Relaxed structures: Zr7C3N4

Biaxial strain was applied to Zr7C3N4 in the (001) plane. Positive strain is tensile. Indices refer to the conventional cell of the ordered crystal (C2/m). On the cubic axes of the simpler crystal in which C and N aren't told apart, (001) is of the type {331}. The atoms and the rest of the lattice relaxed, so that the only stress is the imposed one.

Zr7C3N4 (C2/m), -1.6% biaxial strain in the (001) plane, relaxed in PBE (VASP):
{"group": "C2/m", "cell": {"a": 14.107, "b": 3.234, "c": 8.097, "beta": 111.61}, "sites": [["C", "2c", 0, 0, 0.5], ["C", "4i", 0.1434, 0, 0.9307], ["N", "4i", 0.072, 0.5, 0.2157], ["N", "4i", 0.214, 0.5, 0.6385], ["Zr", "2a", 0, 0, 0], ["Zr", "4i", 0.0717, 0.5, 0.7148], ["Zr", "4i", 0.1413, 0, 0.4278], ["Zr", "4i", 0.2142, 0.5, 0.1417]]}

Zr7C3N4 (C2/m), -0.8% biaxial strain in the (001) plane, relaxed in PBE (VASP):
{"group": "C2/m", "cell": {"a": 14.222, "b": 3.26, "c": 8.069, "beta": 111.83}, "sites": [["C", "2c", 0, 0, 0.5], ["C", "4i", 0.1435, 0, 0.9309], ["N", "4i", 0.072, 0.5, 0.2156], ["N", "4i", 0.214, 0.5, 0.6382], ["Zr", "2a", 0, 0, 0], ["Zr", "4i", 0.0716, 0.5, 0.7149], ["Zr", "4i", 0.141, 0, 0.4279], ["Zr", "4i", 0.2144, 0.5, 0.1418]]}

Zr7C3N4 (C2/m), +0.8% biaxial strain in the (001) plane, relaxed in PBE (VASP):
{"group": "C2/m", "cell": {"a": 14.451, "b": 3.313, "c": 8.021, "beta": 112.29}, "sites": [["C", "2c", 0, 0, 0.5], ["C", "4i", 0.1437, 0, 0.9314], ["N", "4i", 0.0721, 0.5, 0.2155], ["N", "4i", 0.2139, 0.5, 0.6375], ["Zr", "2a", 0, 0, 0], ["Zr", "4i", 0.0715, 0.5, 0.715], ["Zr", "4i", 0.1404, 0, 0.4281], ["Zr", "4i", 0.2147, 0.5, 0.142]]}

Zr7C3N4 (C2/m), +1.6% biaxial strain in the (001) plane, relaxed in PBE (VASP):
{"group": "C2/m", "cell": {"a": 14.566, "b": 3.339, "c": 8.0, "beta": 112.52}, "sites": [["C", "2c", 0, 0, 0.5], ["C", "4i", 0.1438, 0, 0.9317], ["N", "4i", 0.0721, 0.5, 0.2155], ["N", "4i", 0.2138, 0.5, 0.6371], ["Zr", "2a", 0, 0, 0], ["Zr", "4i", 0.0714, 0.5, 0.7151], ["Zr", "4i", 0.1401, 0, 0.4282], ["Zr", "4i", 0.2149, 0.5, 0.1421]]}

Zr7C3N4 (C2/m), +1.6% biaxial strain in the (001) plane, other dimensions held, relaxed in PBE (VASP):
{"group": "C2/m", "cell": {"a": 14.566, "b": 3.339, "c": 8.062, "beta": 112.38}, "sites": [["C", "2c", 0, 0, 0.5], ["C", "4i", 0.1438, 0, 0.9316], ["N", "4i", 0.0721, 0.5, 0.2157], ["N", "4i", 0.2138, 0.5, 0.6372], ["Zr", "2a", 0, 0, 0], ["Zr", "4i", 0.0714, 0.5, 0.7151], ["Zr", "4i", 0.1402, 0, 0.4283], ["Zr", "4i", 0.2148, 0.5, 0.1417]]}
